Relaxed structures: ZrOS

In ZrOS, one Zr atom in 8 was replaced by Sc or Lu. All runs used one cell of 24 atoms, in which the atoms and the lattice relaxed.

Sc substituting for Zr in ZrOS (P4/nmm), 1 in 8, relaxed in r2SCAN:
{"group": "I4mm", "cell": {"a": 7.21, "c": 12.719}, "sites": [["O", "8d", 0, 0.2496, 0.2495], ["O", "8d", 0, 0.2525, 0.7511], ["S", "2a", 0, 0, 0.4372], ["S", "2a", 0, 0, 0.9357], ["S", "4b", 0, 0.5, 0.4378], ["S", "8c", 0.2473, 0.2473, 0.0625], ["Sc", "2a", 0, 0, 0.6587], ["Zr", "2a", 0, 0, 0.1491], ["Zr", "4b", 0, 0.5, 0.153], ["Zr", "8c", 0.25, 0.25, 0.8463]]}

Sc substituting for Zr in ZrOS (P4/nmm), 1 in 8, relaxed in PBEsol:
{"group": "I4mm", "cell": {"a": 7.143, "c": 12.619}, "sites": [["O", "8d", 0, 0.2494, 0.2496], ["O", "8d", 0, 0.2523, 0.7509], ["S", "2a", 0, 0, 0.4389], ["S", "2a", 0, 0, 0.937], ["S", "4b", 0, 0.5, 0.4389], ["S", "8c", 0.2477, 0.2477, 0.0612], ["Sc", "2a", 0, 0, 0.6578], ["Zr", "2a", 0, 0, 0.1492], ["Zr", "4b", 0, 0.5, 0.1526], ["Zr", "8c", 0.2499, 0.2499, 0.8468]]}

Sc substituting for Zr in ZrOS (P4/nmm), 1 in 8, relaxed in r2SCAN+D3(BJ):
{"group": "I4mm", "cell": {"a": 7.181, "c": 12.663}, "sites": [["O", "8d", 0, 0.2495, 0.2496], ["O", "8d", 0, 0.2524, 0.751], ["S", "2a", 0, 0, 0.4376], ["S", "2a", 0, 0, 0.9359], ["S", "4b", 0, 0.5, 0.4379], ["S", "8c", 0.2477, 0.2477, 0.0624], ["Sc", "2a", 0, 0, 0.6581], ["Zr", "2a", 0, 0, 0.1491], ["Zr", "4b", 0, 0.5, 0.1527], ["Zr", "8c", 0.2499, 0.2499, 0.8466]]}

Lu substituting for Zr in ZrOS (P4/nmm), 1 in 8, relaxed in r2SCAN:
{"group": "I4mm", "cell": {"a": 7.241, "c": 12.763}, "sites": [["Lu", "2a", 0, 0, 0.6518], ["O", "8d", 0, 0.2489, 0.2494], ["O", "8d", 0, 0.2565, 0.7528], ["S", "2a", 0, 0, 0.434], ["S", "2a", 0, 0, 0.9348], ["S", "4b", 0, 0.5, 0.4389], ["S", "8c", 0.2458, 0.2458, 0.0623], ["Zr", "2a", 0, 0, 0.1495], ["Zr", "4b", 0, 0.5, 0.1543], ["Zr", "8c", 0.2497, 0.2497, 0.3463]]}

Lu substituting for Zr in ZrOS (P4/nmm), 1 in 8, relaxed in PBEsol:
{"group": "I4mm", "cell": {"a": 7.174, "c": 12.665}, "sites": [["Lu", "2a", 0, 0, 0.6516], ["O", "8d", 0, 0.2488, 0.2494], ["O", "8d", 0, 0.2564, 0.7529], ["S", "2a", 0, 0, 0.4352], ["S", "2a", 0, 0, 0.9361], ["S", "4b", 0, 0.5, 0.44], ["S", "8c", 0.2456, 0.2456, 0.061], ["Zr", "2a", 0, 0, 0.1494], ["Zr", "4b", 0, 0.5, 0.1537], ["Zr", "8c", 0.2497, 0.2497, 0.3468]]}

Lu substituting for Zr in ZrOS (P4/nmm), 1 in 8, relaxed in r2SCAN+D3(BJ):
{"group": "I4mm", "cell": {"a": 7.212, "c": 12.708}, "sites": [["Lu", "2a", 0, 0, 0.6516], ["O", "8d", 0, 0.2489, 0.2494], ["O", "8d", 0, 0.2564, 0.7528], ["S", "2a", 0, 0, 0.4342], ["S", "2a", 0, 0, 0.935], ["S", "4b", 0, 0.5, 0.439], ["S", "8c", 0.2459, 0.2459, 0.0622], ["Zr", "2a", 0, 0, 0.1494], ["Zr", "4b", 0, 0.5, 0.154], ["Zr", "8c", 0.2497, 0.2497, 0.3466]]}
